Relaxed structures: MgHg4Te5

Films of MgHg4Te5 with (010) faces were cut to different thicknesses. Each has the bulk's composition, and bare surfaces. Indices refer to the conventional cell of the ordered crystal (Cm). On the cubic axes of the simpler crystal in which Mg and Hg aren't told apart, (010) is of the type {110}. The in-plane lattice was held at the bulk's, and all atoms relaxed.

MgHg4Te5 (R3m), relaxed in PBEsol:
{"group": "R3m", "cell": {"a": 4.601, "c": 56.075}, "sites": [["Hg", "3a", 0, 0, 0.0005], ["Hg", "3a", 0, 0, 0.1997], ["Hg", "3a", 0, 0, 0.6001], ["Hg", "3a", 0, 0, 0.7995], ["Mg", "3a", 0, 0, 0.3996], ["Te", "3a", 0, 0, 0.051], ["Te", "3a", 0, 0, 0.25], ["Te", "3a", 0, 0, 0.4495], ["Te", "3a", 0, 0, 0.6504], ["Te", "3a", 0, 0, 0.8497]]}

The (010) surface of MgHg4Te5 (R3m), 4.6 Å film, relaxed in r2SCAN:
20
Lattice="19.0522 0.005 0 -1.1321 7.9561 0 0 0 15.301" pbc="T T F"
Te 12.528 0.162 6.23
Te 4.645 1.82 6.236
Te 8.016 4.983 6.231
Te 0.141 6.616 6.229
Te 15.8 3.458 6.302
Mg 14.918 1.055 7.318
Hg 7.142 2.538 7.283
Hg 18.314 4.197 7.309
Hg 10.507 5.658 7.293
Hg 2.635 7.33 7.282
Hg 18.88 0.219 7.992
Hg 11.073 1.68 8.008
Hg 3.201 3.352 8.019
Mg 14.352 5.033 7.983
Hg 6.576 6.516 8.018
Te 15.234 7.436 8.999
Te 8.582 1.005 9.07
Te 0.707 2.637 9.072
Te 11.962 4.14 9.071
Te 4.079 5.798 9.065

The (010) surface of MgHg4Te5 (R3m), 4.6 Å film, relaxed in PBEsol:
20
Lattice="18.8775 0.0011 0 -1.1234 7.8898 0 0 0 15.301" pbc="T T F"
Te 12.428 0.118 6.227
Te 7.957 4.93 6.249
Te 0.121 6.583 6.248
Te 4.602 1.806 6.252
Te 15.648 3.448 6.257
Mg 14.774 1.075 7.347
Hg 7.082 2.506 7.281
Hg 18.124 4.17 7.295
Hg 10.434 5.575 7.304
Hg 2.601 7.272 7.284
Hg 18.685 0.225 8.006
Hg 10.995 1.63 7.997
Hg 3.162 3.328 8.017
Mg 14.213 5.02 7.954
Hg 6.521 6.45 8.02
Te 4.04 5.751 9.049
Te 15.086 7.393 9.044
Te 8.519 0.985 9.052
Te 0.683 2.638 9.053
Te 11.866 4.063 9.074

The (010) surface of MgHg4Te5 (R3m), 6.9 Å film, relaxed in r2SCAN (doubtful: the cell's symmetry or starting geometry may have kept it from a lower structure):
30
Lattice="19.0522 0.005 0 -1.1321 7.9561 0 0 0 17.602" pbc="T T F"
Te 12.367 0.411 6.26
Te 4.505 1.977 6.288
Te 7.823 5.165 6.285
Te -0.039 6.751 6.291
Te 15.61 3.576 6.373
Mg 14.971 0.978 6.962
Hg 7.132 2.566 7.019
Hg 18.238 4.181 7.033
Hg 10.433 5.793 6.977
Hg 2.586 7.359 7.002
Te 8.634 1.031 8.801
Hg 11.574 1.329 8.801
Te 0.72 2.63 8.801
Hg 3.628 2.923 8.801
Te 11.895 4.239 8.801
Mg 14.687 4.649 8.801
Te 4.062 5.803 8.801
Hg 6.955 6.137 8.801
Te 15.222 7.429 8.801
Hg -0.875 7.723 8.801
Mg 14.971 0.978 10.64
Hg 7.132 2.566 10.583
Hg 18.238 4.181 10.569
Hg 10.433 5.793 10.625
Hg 2.586 7.359 10.6
Te 15.61 3.576 11.229
Te 12.367 0.411 11.342
Te 4.505 1.977 11.314
Te 7.823 5.165 11.317
Te -0.039 6.751 11.311

The (010) surface of MgHg4Te5 (R3m), 6.9 Å film, relaxed in PBEsol (doubtful: the cell's symmetry or starting geometry may have kept it from a lower structure):
30
Lattice="18.8775 0.0011 0 -1.1234 7.8898 0 0 0 17.602" pbc="T T F"
Te 12.224 0.41 6.28
Te 4.46 1.957 6.313
Te 7.748 5.119 6.31
Te -0.038 6.691 6.317
Te 15.476 3.552 6.356
Mg 14.82 0.971 6.985
Hg 7.063 2.541 7.04
Hg 10.338 5.741 7
Hg 2.563 7.293 7.024
Hg 18.08 4.136 7.052
Te 8.562 1.018 8.801
Hg 11.455 1.348 8.801
Te 0.72 2.595 8.801
Hg 3.585 2.911 8.801
Te 11.802 4.205 8.801
Mg 14.593 4.577 8.801
Te 4.034 5.747 8.801
Hg 6.886 6.098 8.801
Te 15.099 7.352 8.801
Hg -0.89 7.664 8.801
Hg 18.08 4.136 10.55
Mg 14.82 0.971 10.617
Hg 7.063 2.541 10.562
Hg 10.338 5.741 10.602
Hg 2.563 7.293 10.578
Te 15.476 3.552 11.246
Te 12.224 0.41 11.322
Te 4.46 1.957 11.289
Te 7.748 5.119 11.292
Te -0.038 6.691 11.285

The (010) surface of MgHg4Te5 (R3m), 9.2 Å film, relaxed in r2SCAN:
40
Lattice="19.0522 0.005 0 -1.1321 7.9561 0 0 0 19.903" pbc="T T F"
Te 12.397 0.274 6.16
Te 4.591 1.866 6.174
Te 7.982 5.027 6.167
Te 0.046 6.667 6.219
Te 15.658 3.545 6.329
Mg 14.852 1.045 7.156
Hg 7.118 2.571 7.191
Hg 18.217 4.193 7.209
Hg 10.506 5.734 7.185
Hg 2.579 7.36 7.192
Hg 3.364 3.288 8.19
Hg 6.703 6.415 8.18
Hg 0.04 0.087 8.335
Hg 11.198 1.539 8.323
Mg 14.657 4.681 8.642
Te 15.187 7.457 8.902
Te 8.51 1.056 9.034
Te 0.692 2.729 9.008
Te 11.9 4.218 9.026
Te 4.045 5.878 9.015
Te 12.466 0.24 10.877
Te 4.611 1.9 10.888
Te 7.943 5.034 10.869
Te 0.126 6.707 10.895
Te 15.753 3.479 11.002
Mg 15.223 0.703 11.261
Hg -0.526 4.065 11.568
Hg 10.632 5.517 11.58
Hg 7.269 2.437 11.723
Hg 2.798 7.266 11.713
Hg 18.783 0.215 12.694
Hg 11.073 1.756 12.718
Hg 3.145 3.382 12.711
Mg 14.286 5.023 12.747
Hg 6.552 6.549 12.712
Te 15.091 7.523 13.574
Te 8.548 1.049 13.736
Te 0.612 2.689 13.684
Te 11.831 4.252 13.744
Te 4.025 5.844 13.729

The (010) surface of MgHg4Te5 (R3m), 9.2 Å film, relaxed in PBEsol:
40
Lattice="18.8775 0.0011 0 -1.1234 7.8898 0 0 0 19.903" pbc="T T F"
Te 12.255 0.312 6.214
Te 4.504 1.897 6.242
Te 7.847 5.041 6.237
Te 15.507 3.513 6.292
Te 0.01 6.65 6.269
Mg 14.709 1.053 7.225
Hg 7.029 2.565 7.178
Hg 18.043 4.165 7.173
Hg 10.369 5.711 7.173
Hg 2.543 7.312 7.176
Hg 3.402 3.148 8.444
Hg 6.723 6.286 8.432
Hg 11.177 1.508 8.463
Hg -1.041 7.85 8.533
Mg 14.543 4.638 8.612
Te 8.442 1.082 9.009
Te 0.656 2.682 8.96
Te 11.788 4.22 9
Te 3.987 5.837 9
Te 15.048 7.382 8.951
Te 12.349 0.275 10.903
Te 4.549 1.892 10.903
Te 7.881 5.027 10.894
Te 0.094 6.627 10.943
Te 15.61 3.437 10.952
Mg 15.105 0.693 11.291
Hg -0.479 3.905 11.37
Hg 10.615 5.452 11.44
Hg 7.284 2.341 11.471
Hg 2.84 7.093 11.459
Hg 18.605 0.221 12.73
Hg 10.931 1.766 12.73
Hg 3.104 3.367 12.727
Mg 14.147 4.997 12.678
Hg 6.468 6.51 12.726
Te 0.571 2.705 13.634
Te 14.945 7.458 13.611
Te 8.408 1.096 13.666
Te 11.693 4.257 13.689
Te 3.942 5.842 13.662
